Relaxed structures: Y3ScAl4

In Y3ScAl4, one Al atom in 16 (8-fold site) was replaced by Zn or Sn. All runs used one cell of 32 atoms, in which the atoms and the lattice relaxed.

Y3ScAl4 (P4/mmm), relaxed in HSE06:
{"group": "P4/mmm", "cell": {"a": 3.529, "c": 14.293}, "sites": [["Al", "2h", 0.5, 0.5, 0.1301], ["Al", "2h", 0.5, 0.5, 0.3917], ["Sc", "1b", 0, 0, 0.5], ["Y", "1a", 0, 0, 0], ["Y", "2g", 0, 0, 0.2595]]}

Zn substituting for Al (8-fold site) in Y3ScAl4 (P4/mmm), 1 in 16, relaxed in r2SCAN:
{"group": "I4mm", "cell": {"a": 7.078, "c": 28.444}, "sites": [["Al", "2a", 0, 0, 0.0541], ["Al", "2a", 0, 0, 0.1853], ["Al", "2a", 0, 0, 0.4457], ["Al", "2a", 0, 0, 0.5535], ["Al", "2a", 0, 0, 0.686], ["Al", "2a", 0, 0, 0.8152], ["Al", "2a", 0, 0, 0.945], ["Al", "4b", 0, 0.5, 0.0537], ["Al", "4b", 0, 0.5, 0.1854], ["Al", "4b", 0, 0.5, 0.3152], ["Al", "4b", 0, 0.5, 0.4457], ["Sc", "8c", 0.2494, 0.2494, 0.9997], ["Y", "8c", 0.2482, 0.2482, 0.2507], ["Y", "8c", 0.2482, 0.2482, 0.3792], ["Y", "8c", 0.2496, 0.2496, 0.6203], ["Zn", "2a", 0, 0, 0.3153]]}

Zn substituting for Al (8-fold site) in Y3ScAl4 (P4/mmm), 1 in 16, relaxed in PBEsol:
{"group": "I4mm", "cell": {"a": 7.012, "c": 28.12}, "sites": [["Al", "2a", 0, 0, 0.0547], ["Al", "2a", 0, 0, 0.1853], ["Al", "2a", 0, 0, 0.4453], ["Al", "2a", 0, 0, 0.554], ["Al", "2a", 0, 0, 0.6863], ["Al", "2a", 0, 0, 0.815], ["Al", "2a", 0, 0, 0.9443], ["Al", "4b", 0, 0.5, 0.0543], ["Al", "4b", 0, 0.5, 0.1855], ["Al", "4b", 0, 0.5, 0.315], ["Al", "4b", 0, 0.5, 0.4451], ["Sc", "8c", 0.2492, 0.2492, 0.9997], ["Y", "8c", 0.2479, 0.2479, 0.2508], ["Y", "8c", 0.248, 0.248, 0.3789], ["Y", "8c", 0.2494, 0.2494, 0.6205], ["Zn", "2a", 0, 0, 0.3151]]}

Zn substituting for Al (8-fold site) in Y3ScAl4 (P4/mmm), 1 in 16, relaxed in HSE06:
{"group": "I4mm", "cell": {"a": 7.072, "c": 28.392}, "sites": [["Al", "2a", 0, 0, 0.0543], ["Al", "2a", 0, 0, 0.1857], ["Al", "2a", 0, 0, 0.445], ["Al", "2a", 0, 0, 0.5541], ["Al", "2a", 0, 0, 0.6858], ["Al", "2a", 0, 0, 0.8151], ["Al", "2a", 0, 0, 0.9449], ["Al", "4b", 0, 0.5, 0.0542], ["Al", "4b", 0, 0.5, 0.1854], ["Al", "4b", 0, 0.5, 0.3151], ["Al", "4b", 0, 0.5, 0.4454], ["Sc", "8c", 0.2498, 0.2498, 0.9998], ["Y", "8c", 0.2488, 0.2488, 0.2506], ["Y", "8c", 0.2488, 0.2488, 0.3792], ["Y", "8c", 0.2499, 0.2499, 0.6205], ["Zn", "2a", 0, 0, 0.3151]]}

Sn substituting for Al (8-fold site) in Y3ScAl4 (P4/mmm), 1 in 16, relaxed in r2SCAN:
{"group": "I4mm", "cell": {"a": 7.077, "c": 28.854}, "sites": [["Al", "2a", 0, 0, 0.0536], ["Al", "2a", 0, 0, 0.183], ["Al", "2a", 0, 0, 0.4481], ["Al", "2a", 0, 0, 0.5535], ["Al", "2a", 0, 0, 0.6833], ["Al", "2a", 0, 0, 0.8151], ["Al", "2a", 0, 0, 0.948], ["Al", "4b", 0, 0.5, 0.0536], ["Al", "4b", 0, 0.5, 0.1838], ["Al", "4b", 0, 0.5, 0.3151], ["Al", "4b", 0, 0.5, 0.4475], ["Sc", "8c", 0.2499, 0.2499, 0.0007], ["Sn", "2a", 0, 0, 0.3152], ["Y", "8c", 0.2478, 0.2478, 0.8814], ["Y", "8c", 0.248, 0.248, 0.7485], ["Y", "8c", 0.2496, 0.2496, 0.6194]]}

Sn substituting for Al (8-fold site) in Y3ScAl4 (P4/mmm), 1 in 16, relaxed in PBEsol:
{"group": "I4mm", "cell": {"a": 7.005, "c": 28.551}, "sites": [["Al", "2a", 0, 0, 0.0543], ["Al", "2a", 0, 0, 0.1833], ["Al", "2a", 0, 0, 0.4474], ["Al", "2a", 0, 0, 0.5542], ["Al", "2a", 0, 0, 0.6834], ["Al", "2a", 0, 0, 0.8149], ["Al", "2a", 0, 0, 0.9474], ["Al", "4b", 0, 0.5, 0.0543], ["Al", "4b", 0, 0.5, 0.184], ["Al", "4b", 0, 0.5, 0.315], ["Al", "4b", 0, 0.5, 0.4468], ["Sc", "8c", 0.2499, 0.2499, 0.0007], ["Sn", "2a", 0, 0, 0.315], ["Y", "8c", 0.2478, 0.2478, 0.8812], ["Y", "8c", 0.2478, 0.2478, 0.7485], ["Y", "8c", 0.2497, 0.2497, 0.6196]]}

Sn substituting for Al (8-fold site) in Y3ScAl4 (P4/mmm), 1 in 16, relaxed in HSE06:
{"group": "I4mm", "cell": {"a": 7.067, "c": 28.808}, "sites": [["Al", "2a", 0, 0, 0.0541], ["Al", "2a", 0, 0, 0.1831], ["Al", "2a", 0, 0, 0.4477], ["Al", "2a", 0, 0, 0.554], ["Al", "2a", 0, 0, 0.6834], ["Al", "2a", 0, 0, 0.8149], ["Al", "2a", 0, 0, 0.9475], ["Al", "4b", 0, 0.5, 0.0541], ["Al", "4b", 0, 0.5, 0.184], ["Al", "4b", 0, 0.5, 0.315], ["Al", "4b", 0, 0.5, 0.4471], ["Sc", "8c", 0.2499, 0.2499, 0.0007], ["Sn", "2a", 0, 0, 0.315], ["Y", "8c", 0.248, 0.248, 0.7485], ["Y", "8c", 0.248, 0.248, 0.8811], ["Y", "8c", 0.2496, 0.2496, 0.6196]]}
